Monoclinic Ba4PdAu from first principles

The starting structure is a calculated one from the Alexandria database (agm003742761).

How was it computed?
Structure relaxed by r2SCAN in our DFT code. Also run on that structure: the hybrid HSE06 (our DFT code). Relaxed separately: PBEsol (our DFT code) and the machine-learned potential SevenNet-l3i5.

Computing times, on virtual CPUs of a shared AMD EPYC server
Method | k-points | One run
r2SCAN (our DFT code) | 5×5×5 | 1.8 min on 2 CPUs
r2SCAN (VASP) | 5×5×5 | not given
PBEsol (our DFT code) | 5×5×5 | 76 s on 2 CPUs
r2SCAN+rVV10 (our DFT code) | 5×5×5 | 88 s on 2 CPUs
HSE06 (our DFT code) | 5×5×5 | 71 s on 16 CPUs
HISS (our DFT code) | 5×5×5 | 75 s on 16 CPUs
SevenNet-l3i5 | n/a | under 1 s on 1 CPU
One run is the wall time to compute the 12-atom cell from scratch, at fixed geometry with those k-points, plus any analysis of its bands, orbitals and charges, which differs between methods.

HSE06 tends to make a metal's bands too wide and its moments too large, so a GGA is often nearer to measurement. The density of states is a broadened average over interpolated bands, and can be 20% or more from the value at the Fermi level itself.

What does the calculation predict?
Formation energy (eV/atom): r2SCAN gives −0.489, PBEsol gives −0.414, SevenNet-l3i5 gives −0.528
Volume per atom (Å³): r2SCAN gives 47.63, PBEsol gives 44.01, SevenNet-l3i5 gives 48.74
Bulk modulus (GPa): PBEsol gives 14, SevenNet-l3i5 gives 36
Density of states within 0.4 eV of E_F (states/eV per atom): r2SCAN gives 0.79, HSE06 gives 0.69, PBEsol gives 0.80
Shear modulus (GPa): PBEsol gives 8, SevenNet-l3i5 gives 9
Debye temperature from elasticity (K): PBEsol gives 114, SevenNet-l3i5 gives 128
Highest phonon at Γ (cm⁻¹): PBEsol gives 101, SevenNet-l3i5 gives 105

It has no band gap in r2SCAN. It has none in HSE06 or HISS either.

What is known of its stability?
At 0 K, PBEsol finds no imaginary vibration at the zone centre.

Where are the atoms?
data_Ba4PdAu
_symmetry_space_group_name_H-M 'C2/c'
_symmetry_Int_Tables_number 15
_cell_length_a 9.456
_cell_length_b 18.606
_cell_length_c 8.019
_cell_angle_alpha 90
_cell_angle_beta 125.89
_cell_angle_gamma 90
loop_
_atom_site_label
_atom_site_fract_x
_atom_site_fract_y
_atom_site_fract_z
Pd1 0 0.0684 0.75
Ba1 0.259 0.3176 0.2523
Ba2 0.2416 0.0531 0.2416
Au1 0 0.4311 0.25